Relaxed structures: GaAlO3

In GaAlO3, every Al atom was replaced by Sc or In. Each began in the structure of GaAlO3, and the atoms and the lattice relaxed within its symmetry.

GaScO3 (R-3), relaxed in PBEsol (Quantum ESPRESSO):
{"group": "R-3", "cell": {"a": 5.16, "c": 13.805}, "sites": [["Ga", "6c", 0, 0, 0.3524], ["O", "18f", 0.0145, 0.7056, 0.2524], ["Sc", "6c", 0, 0, 0.1412]]}

GaScO3 (R-3), held on the lattice of GaAlO3, relaxed in PBEsol (Quantum ESPRESSO):
{"group": "R-3", "cell": {"a": 4.888, "c": 13.262}, "sites": [["Ga", "6c", 0, 0, 0.351], ["O", "18f", 0.0189, 0.7086, 0.2516], ["Sc", "6c", 0, 0, 0.1393]]}
